Relaxed structures: GeFe2O4

Hydrostatic pressure was applied to GeFe2O4. The atoms and the lattice relaxed at each pressure.

GeFe2O4 (Fd-3m), at 3 GPa, spin-polarized, relaxed in PBE:
{"group": "Fd-3m", "origin": 2, "cell": {"a": 8.407}, "sites": [["Fe", "16c", 0, 0, 0], ["Ge", "8b", 0.125, 0.125, 0.625], ["O", "32e", 0.0017, 0.0017, 0.7483]]}

GeFe2O4 (Fd-3m), at 6 GPa, spin-polarized, relaxed in PBE:
{"group": "Fd-3m", "origin": 2, "cell": {"a": 8.363}, "sites": [["Fe", "16c", 0, 0, 0], ["Ge", "8b", 0.125, 0.125, 0.625], ["O", "32e", 0.0016, 0.0016, 0.7484]]}

GeFe2O4 (Fd-3m), at 12 GPa, spin-polarized, relaxed in PBE:
{"group": "Fd-3m", "origin": 2, "cell": {"a": 8.285}, "sites": [["Fe", "16c", 0, 0, 0], ["Ge", "8b", 0.125, 0.125, 0.625], ["O", "32e", 0.0013, 0.0013, 0.7487]]}
